Orthorhombic VRuCrPt from first principles

VRuCrPt was built from VRuFePt (Pmmm) by replacing Fe by Cr.

How was it computed?
r2SCAN: meta-GGA DFT (VASP), gave the structure
PBEsol: plane-wave DFT (VASP), relaxed for itself
PBEsol+SOC: plane-wave DFT (VASP), at the r2SCAN geometry
MACE-MPA-0: machine-learned potential, relaxed for itself

Computing times, on virtual CPUs of a shared Intel Xeon server
Method | k-points | One run
r2SCAN (VASP) | 11×10×10 | not given
r2SCAN (GPAW) | 11×10×10 | 5.2 min on 8 CPUs
PBEsol (VASP) | 11×10×10 | not given
PBEsol+SOC (VASP) | 11×10×10 | not given
OFR2 (VASP) | 11×10×10 | not given
RPA@PBEsol (VASP) | n/a | not given
MACE-MPA-0 | n/a | under 1 s on 1 CPU
One run is the wall time to compute the 4-atom cell from scratch, at fixed geometry with those k-points, plus any analysis of its bands, orbitals and charges, which differs between methods. The RPA's time for a cell covers about twenty starts of its program, on the primitive cell and several k-meshes, which count as one run.

A machine-learned potential finds that this structure, once disturbed, distorts and gains at least 11 meV per atom. The properties listed below are for a state with no moment on Cr. The Fermi velocity is from interpolated bands, which at times puts it 10 to 20% too low. The density of states is a broadened average over interpolated bands, and can be 20% or more from the value at the Fermi level itself.

What does the calculation predict?
Property | Method and value
Formation energy (eV/atom) | r2SCAN gives −0.179, PBEsol gives −0.237, MACE-MPA-0 gives −0.252
Volume per atom (Å³) | r2SCAN gives 13.32, PBEsol gives 13.09, MACE-MPA-0 gives 13.84
Bulk modulus (GPa) | MACE-MPA-0 gives 204
Density of states at E_F (states/eV per atom) | r2SCAN gives 0.89, PBEsol gives 0.97, PBEsol+SOC gives 1.01
Mean Fermi velocity (10⁵ m/s) | r2SCAN gives 4.3, PBEsol gives 4.1

It has no band gap in r2SCAN, and the states at the Fermi level are mainly Cr d and V d.

What is known of its stability?
At 0 K, MACE-MPA-0 finds it unstable, with imaginary vibration in a supercell of 32 atoms (down to 106i cm⁻¹). The RPA's numerical error is about 5 meV per atom in a crystal with a clear gap and 15 in one without (40 in a magnetic metal), or at times three times that, so it doesn't resolve smaller differences. Its formation energies count from magnetic elements whose own energies can be 0.1 to 0.2 eV per atom off. In RPA@PBEsol (VASP), at the r2SCAN geometry and so with some strain energy, this crystal's formation energy from the elements is −0.280 eV/atom.

Where are the atoms?
The crystal is orthorhombic (Pmmm). Its primitive cell in JSON:
{"lattice_angstrom": [[3.6659, 0.0, 0.0], [0.0, 3.8151, 0.0], [0.0, 0.0, 3.8083]], "species": ["V", "Cr", "Ru", "Pt"], "fractional": [[0.0, 0.0, 0.0], [0.0, 0.5, 0.5], [0.5, 0.5, 0.0], [0.5, 0.0, 0.5]]}